Orthorhombic RbLuTi2O6 from first principles

This crystal was derived from KLuTi2O6 (Cm; itself made from BaTiO3 by substitution) by replacing K by Rb.

Structure relaxed by PBE in the program VASP. Also run on that structure: the hybrid HSE06 (our DFT code). Relaxed separately: PBEsol+U (our DFT code; an effective U of 4 eV on Ti d (orthogonalised atomic orbitals)).

Computing times, on virtual CPUs of a shared Intel Xeon (Granite Rapids) server
Method | k-points | One run
PBE (VASP) | 6×6×3 | not given
PBEsol+U (our DFT code) | 6×6×3 | 35 s on 1 CPU
r2SCAN (our DFT code) | 6×6×3 | 45 s on 1 CPU
HSE06 (our DFT code) | 4×4×2 | 2.8 min on 1 CPU
One run is the wall time to compute the 10-atom cell from scratch, at fixed geometry with those k-points, plus any analysis of its bands, orbitals and charges, which differs between methods.

A machine-learned potential finds that this structure, once disturbed, distorts and gains at least 62 meV per atom. PBE (VASP): With the Lu_3 pseudopotential, Lu's bonds to O and F come out up to about 1% shorter than in all-electron runs with the same functional, and volumes up to 4% smaller. In PBEsol+U, the conduction edge lies off the points of symmetry and was only roughly located, which at times puts the electron mass 10% or more off.

data_RbLuTi2O6
_symmetry_space_group_name_H-M 'Amm2'
_symmetry_Int_Tables_number 38
_cell_length_a 7.712
_cell_length_b 5.597
_cell_length_c 5.807
_cell_angle_alpha 90
_cell_angle_beta 90
_cell_angle_gamma 90
loop_
_atom_site_label
_atom_site_fract_x
_atom_site_fract_y
_atom_site_fract_z
O1 0.2169 0.2548 0.2817
O2 0 0 0.546
O3 0.5 0 0.5078
Rb1 0.5 0 0.0008
Ti1 0.249 0 0.4806
Lu1 0 0 0.9151

Lu has 5 O at 2.14 to 2.30 Å; Ti has 6 O at 1.85 to 2.24 Å.

Property | PBE | HSE06 | PBEsol+U
Band gap (eV) | 2.49 | 4.01 | 2.59
Formation energy (eV/atom) | −2.948 | n/a | n/a
Volume per atom (Å³) | 12.53 | n/a | 11.92
Harmonic-mean electron mass (m_e) | 2.857 | n/a | 1.636
Harmonic-mean hole mass (m_e) | 1.60 | n/a | 1.43

In PBE the gap is indirect; the valence edge is mainly O p; the conduction edge is mainly Ti d. In our DFT code, PBE gives a harmonic-mean electron mass of 2.480 m_e.

At 0 K, PBE in our DFT code finds it unstable, with imaginary vibration at the zone centre (down to 64i cm⁻¹).